Relaxed structures: Zr2SSeTe2

A uniaxial stress strained Zr2SSeTe2 along [11-20]. Positive strain is tensile. The atoms and the rest of the lattice relaxed, so that the only stress is the imposed one.

Zr2SSeTe2 (P3m1), relaxed in optB88-vdW (CP2K):
{"group": "P3m1", "cell": {"a": 3.79, "c": 13.427}, "sites": [["S", "1a", 0, 0, 0.3702], ["Se", "1a", 0, 0, 0.1319], ["Te", "1c", "2/3", "1/3", 0.6025], ["Te", "1c", "2/3", "1/3", 0.889], ["Zr", "1a", 0, 0, 0.7458], ["Zr", "1c", "2/3", "1/3", 0.2607]]}

Zr2SSeTe2 (P3m1), -0.8% uniaxial strain along [11-20], relaxed in r2SCAN+D3(BJ) (our DFT code):
{"group": "Cm", "cell": {"a": 6.538, "b": 3.734, "c": 13.379, "beta": 90.06}, "sites": [["S", "2a", 0.0017, 0, 0.6318], ["Se", "2a", 0.0011, 0, 0.8681], ["Te", "2a", 0.3311, 0, 0.1114], ["Te", "2a", 0.3318, 0, 0.395], ["Zr", "2a", 0.0005, 0, 0.253], ["Zr", "2a", 0.3338, 0, 0.7407]]}

Zr2SSeTe2 (P3m1), -0.8% uniaxial strain along [11-20], relaxed in rVV10 (our DFT code):
{"group": "Cm", "cell": {"a": 6.607, "b": 3.77, "c": 13.348, "beta": 90.05}, "sites": [["S", "2a", 0.0018, 0, 0.63], ["Se", "2a", 0.0007, 0, 0.87], ["Te", "2a", 0.3304, 0, 0.1087], ["Te", "2a", 0.3312, 0, 0.3982], ["Zr", "2a", 0.0022, 0, 0.2533], ["Zr", "2a", 0.3337, 0, 0.7397]]}

Zr2SSeTe2 (P3m1), -0.8% uniaxial strain along [11-20], relaxed in HSE06+D3(BJ) (our DFT code):
{"group": "Cm", "cell": {"a": 6.432, "b": 3.674, "c": 12.797, "beta": 90.03}, "sites": [["S", "2a", 0.0018, 0, 0.6269], ["Se", "2a", 0.0013, 0, 0.8728], ["Te", "2a", 0.331, 0, 0.4009], ["Te", "2a", 0.3313, 0, 0.1059], ["Zr", "2a", 0.0005, 0, 0.2532], ["Zr", "2a", 0.334, 0, 0.7403]]}

Zr2SSeTe2 (P3m1), -0.8% uniaxial strain along [11-20], relaxed in optB88-vdW (CP2K):
{"group": "Cm", "cell": {"a": 6.591, "b": 3.76, "c": 13.457, "beta": 90.01}, "sites": [["S", "2a", 0.0025, 0, 0.63], ["Se", "2a", 0.0015, 0, 0.8681], ["Te", "2a", 0.3297, 0, 0.1109], ["Te", "2a", 0.3305, 0, 0.3975], ["Zr", "2a", 0.0015, 0, 0.2541], ["Zr", "2a", 0.3344, 0, 0.7395]]}

Zr2SSeTe2 (P3m1), +0.8% uniaxial strain along [11-20], relaxed in r2SCAN+D3(BJ) (our DFT code):
{"group": "Cm", "cell": {"a": 6.498, "b": 3.794, "c": 13.334, "beta": 90.05}, "sites": [["S", "2a", 0.002, 0, 0.6317], ["Se", "2a", 0.0013, 0, 0.8681], ["Te", "2a", 0.1643, 0.5, 0.1116], ["Te", "2a", 0.1649, 0.5, 0.3949], ["Zr", "2a", 0.0001, 0, 0.2531], ["Zr", "2a", 0.1675, 0.5, 0.7406]]}

Zr2SSeTe2 (P3m1), +0.8% uniaxial strain along [11-20], relaxed in rVV10 (our DFT code):
{"group": "Cm", "cell": {"a": 6.547, "b": 3.83, "c": 13.311, "beta": 90.13}, "sites": [["S", "2a", 0.0022, 0, 0.63], ["Se", "2a", 0.0008, 0, 0.87], ["Te", "2a", 0.163, 0.5, 0.1089], ["Te", "2a", 0.1647, 0.5, 0.3982], ["Zr", "2a", 0.0022, 0, 0.2534], ["Zr", "2a", 0.1672, 0.5, 0.7396]]}

Zr2SSeTe2 (P3m1), +0.8% uniaxial strain along [11-20], relaxed in HSE06+D3(BJ) (our DFT code):
{"group": "Cm", "cell": {"a": 6.398, "b": 3.734, "c": 12.75, "beta": 90.07}, "sites": [["S", "2a", 0.0016, 0, 0.6269], ["Se", "2a", 0.0017, 0, 0.8727], ["Te", "2a", 0.1642, 0.5, 0.1061], ["Te", "2a", 0.1652, 0.5, 0.4008], ["Zr", "2a", 0.1675, 0.5, 0.7401], ["Zr", "2a", 0.4998, 0.5, 0.2533]]}

Zr2SSeTe2 (P3m1), +0.8% uniaxial strain along [11-20], relaxed in optB88-vdW (CP2K):
{"group": "Cm", "cell": {"a": 6.528, "b": 3.82, "c": 13.42, "beta": 90.09}, "sites": [["S", "2a", 0.0023, 0, 0.6299], ["Se", "2a", 0.001, 0, 0.8681], ["Te", "2a", 0.163, 0.5, 0.111], ["Te", "2a", 0.1642, 0.5, 0.3976], ["Zr", "2a", 0.0022, 0, 0.2542], ["Zr", "2a", 0.1672, 0.5, 0.7393]]}

Zr2SSeTe2 (P3m1), +1.6% uniaxial strain along [11-20], relaxed in r2SCAN+D3(BJ) (our DFT code):
{"group": "Cm", "cell": {"a": 6.474, "b": 3.824, "c": 13.319, "beta": 90.13}, "sites": [["S", "2a", 0.0043, 0, 0.6318], ["Se", "2a", 0.0024, 0, 0.8681], ["Te", "2a", 0.1614, 0.5, 0.1116], ["Te", "2a", 0.1634, 0.5, 0.3949], ["Zr", "2a", 0, 0, 0.2531], ["Zr", "2a", 0.1684, 0.5, 0.7405]]}

Zr2SSeTe2 (P3m1), +1.6% uniaxial strain along [11-20], relaxed in rVV10 (our DFT code):
{"group": "Cm", "cell": {"a": 6.511, "b": 3.861, "c": 13.312, "beta": 90.35}, "sites": [["S", "2a", 0.0045, 0, 0.6301], ["Se", "2a", 0.0016, 0, 0.87], ["Te", "2a", 0.1591, 0.5, 0.1088], ["Te", "2a", 0.1635, 0.5, 0.3982], ["Zr", "2a", 0.0035, 0, 0.2533], ["Zr", "2a", 0.1677, 0.5, 0.7396]]}

Zr2SSeTe2 (P3m1), +1.6% uniaxial strain along [11-20], relaxed in HSE06+D3(BJ) (our DFT code):
{"group": "Cm", "cell": {"a": 6.373, "b": 3.763, "c": 12.736, "beta": 90.08}, "sites": [["S", "2a", 0.004, 0, 0.6269], ["Se", "2a", 0.003, 0, 0.8727], ["Te", "2a", 0.1617, 0.5, 0.1062], ["Te", "2a", 0.1631, 0.5, 0.4009], ["Zr", "2a", 0.1684, 0.5, 0.74], ["Zr", "2a", 0.4998, 0.5, 0.2533]]}

Zr2SSeTe2 (P3m1), +1.6% uniaxial strain along [11-20], relaxed in optB88-vdW (CP2K):
{"group": "Cm", "cell": {"a": 6.495, "b": 3.851, "c": 13.416, "beta": 90.21}, "sites": [["S", "2a", 0.0045, 0, 0.6299], ["Se", "2a", 0.0022, 0, 0.868], ["Te", "2a", 0.1594, 0.5, 0.111], ["Te", "2a", 0.1627, 0.5, 0.3977], ["Zr", "2a", 0.0033, 0, 0.2542], ["Zr", "2a", 0.1679, 0.5, 0.7392]]}

Zr2SSeTe2 (P3m1), +1.6% uniaxial strain along [11-20], other dimensions held, relaxed in r2SCAN+D3(BJ) (our DFT code):
{"group": "Cm", "cell": {"a": 6.519, "b": 3.824, "c": 13.352, "beta": 90.0}, "sites": [["S", "2a", 0.003, 0, 0.3678], ["Se", "2a", 0.0018, 0, 0.1324], ["Te", "2a", 0.1636, 0.5, 0.8878], ["Te", "2a", 0.1639, 0.5, 0.6057], ["Zr", "2a", 0.168, 0.5, 0.2595], ["Zr", "2a", 0.4996, 0.5, 0.7469]]}

Zr2SSeTe2 (P3m1), +1.6% uniaxial strain along [11-20], other dimensions held, relaxed in rVV10 (our DFT code):
{"group": "Cm", "cell": {"a": 6.582, "b": 3.861, "c": 13.318, "beta": 90.0}, "sites": [["S", "2a", 0.0029, 0, 0.3696], ["Se", "2a", 0.0008, 0, 0.1304], ["Te", "2a", 0.1635, 0.5, 0.8903], ["Te", "2a", 0.1642, 0.5, 0.6025], ["Zr", "2a", 0.0012, 0, 0.7466], ["Zr", "2a", 0.1675, 0.5, 0.2606]]}

Zr2SSeTe2 (P3m1), +1.6% uniaxial strain along [11-20], other dimensions held, relaxed in HSE06+D3(BJ) (our DFT code):
{"group": "Cm", "cell": {"a": 6.416, "b": 3.763, "c": 12.769, "beta": 90.0}, "sites": [["S", "2a", 0.003, 0, 0.3727], ["Se", "2a", 0.0019, 0, 0.1278], ["Te", "2a", 0.1637, 0.5, 0.8932], ["Te", "2a", 0.1638, 0.5, 0.5996], ["Zr", "2a", 0.168, 0.5, 0.2601], ["Zr", "2a", 0.4996, 0.5, 0.7466]]}

Zr2SSeTe2 (P3m1), +1.6% uniaxial strain along [11-20], other dimensions held, relaxed in optB88-vdW (CP2K):
{"group": "Cm", "cell": {"a": 6.565, "b": 3.851, "c": 13.427, "beta": 90.0}, "sites": [["S", "2a", 0.0034, 0, 0.3698], ["Se", "2a", 0.0016, 0, 0.1324], ["Te", "2a", 0.1628, 0.5, 0.8881], ["Te", "2a", 0.1633, 0.5, 0.6031], ["Zr", "2a", 0.0007, 0, 0.7457], ["Zr", "2a", 0.1681, 0.5, 0.2609]]}
